Relaxed structures: Ta3VC2

In Ta3VC2, every V atom was replaced by Ti or Nb. Each began in the structure of Ta3VC2, and the atoms and the lattice relaxed within its symmetry.

Ta3TiC2 (P3m1), relaxed in PBEsol:
{"group": "P3m1", "cell": {"a": 3.077, "c": 9.797}, "sites": [["C", "1a", 0, 0, 0.5028], ["C", "1a", 0, 0, 0.9993], ["Ta", "1b", "1/3", "2/3", 0.1268], ["Ta", "1c", "2/3", "1/3", 0.3764], ["Ta", "1c", "2/3", "1/3", 0.8711], ["Ti", "1b", "1/3", "2/3", 0.6235]]}

Ta3NbC2 (P3m1), held on the lattice of Ta3VC2, relaxed in r2SCAN:
{"group": "P3m1", "cell": {"a": 3.067, "c": 9.656}, "sites": [["C", "1a", 0, 0, 0.0005], ["C", "1a", 0, 0, 0.4988], ["Nb", "1b", "1/3", "2/3", 0.6276], ["Ta", "1b", "1/3", "2/3", 0.1283], ["Ta", "1c", "2/3", "1/3", 0.3721], ["Ta", "1c", "2/3", "1/3", 0.8728]]}

Ta3NbC2 (P3m1), held on the lattice of Ta3VC2, relaxed in PBEsol:
{"group": "P3m1", "cell": {"a": 3.051, "c": 9.609}, "sites": [["C", "1a", 0, 0, 0.0003], ["C", "1a", 0, 0, 0.4992], ["Nb", "1b", "1/3", "2/3", 0.6273], ["Ta", "1b", "1/3", "2/3", 0.1281], ["Ta", "1c", "2/3", "1/3", 0.3724], ["Ta", "1c", "2/3", "1/3", 0.8726]]}
